Relaxed structures: Sc2In2Al3N7

The amount of Si in Sc2In2Al3N7 was varied, by putting it in place of one Al atom (site 1 of 2) in cells of 42 and 28 atoms. In each cell the atoms and the lattice relaxed.

Sc2In2Al3N7 (R-3m), relaxed in PBEsol (VASP):
{"group": "R-3m", "cell": {"a": 3.085, "c": 52.822}, "sites": [["Al", "3a", 0, 0, 0], ["Al", "6c", 0, 0, 0.1448], ["In", "6c", 0, 0, 0.43], ["N", "3b", 0, 0, 0.5], ["N", "6c", 0, 0, 0.0702], ["N", "6c", 0, 0, 0.2093], ["N", "6c", 0, 0, 0.3547], ["Sc", "6c", 0, 0, 0.2872]]}

Si substituting for Al (site 1 of 2) in Sc2In2Al3N7 (R-3m), 11.1% Si, relaxed in r2SCAN (VASP):
{"group": "C2/m", "cell": {"a": 5.327, "b": 9.226, "c": 17.808, "beta": 95.73}, "sites": [["Al", "4g", 0, 0.3333, 0], ["Al", "4i", 0.145, 0, 0.4349], ["Al", "8j", 0.145, 0.3333, 0.4349], ["In", "4i", 0.0699, 0.5, 0.709], ["In", "8j", 0.0696, 0.1666, 0.709], ["N", "2d", 0, 0.5, 0.5], ["N", "4h", 0, 0.1667, 0.5], ["N", "4i", 0.0705, 0, 0.2112], ["N", "4i", 0.159, 0.5, 0.9396], ["N", "4i", 0.2091, 0, 0.6273], ["N", "8j", 0.0706, 0.3333, 0.2115], ["N", "8j", 0.1403, 0.1604, 0.9396], ["N", "8j", 0.2091, 0.3333, 0.6273], ["Sc", "4i", 0.2119, 0.5, 0.139], ["Sc", "8j", 0.2135, 0.1672, 0.139], ["Si", "2a", 0, 0, 0]]}

Si substituting for Al (site 1 of 2) in Sc2In2Al3N7 (R-3m), 11.1% Si, relaxed in PBEsol (VASP):
{"group": "C2/m", "cell": {"a": 5.317, "b": 9.21, "c": 17.743, "beta": 95.74}, "sites": [["Al", "4g", 0, 0.3333, 0], ["Al", "4i", 0.1449, 0, 0.4345], ["Al", "8j", 0.1449, 0.3333, 0.4345], ["In", "4i", 0.0702, 0.5, 0.7098], ["In", "8j", 0.0698, 0.1665, 0.7098], ["N", "2d", 0, 0.5, 0.5], ["N", "4h", 0, 0.1667, 0.5], ["N", "4i", 0.0701, 0, 0.2101], ["N", "4i", 0.1594, 0.5, 0.9394], ["N", "4i", 0.2093, 0, 0.6278], ["N", "8j", 0.0702, 0.3333, 0.2104], ["N", "8j", 0.14, 0.1602, 0.9394], ["N", "8j", 0.2092, 0.3333, 0.6278], ["Sc", "4i", 0.2115, 0.5, 0.1386], ["Sc", "8j", 0.2134, 0.1673, 0.1386], ["Si", "2a", 0, 0, 0]]}
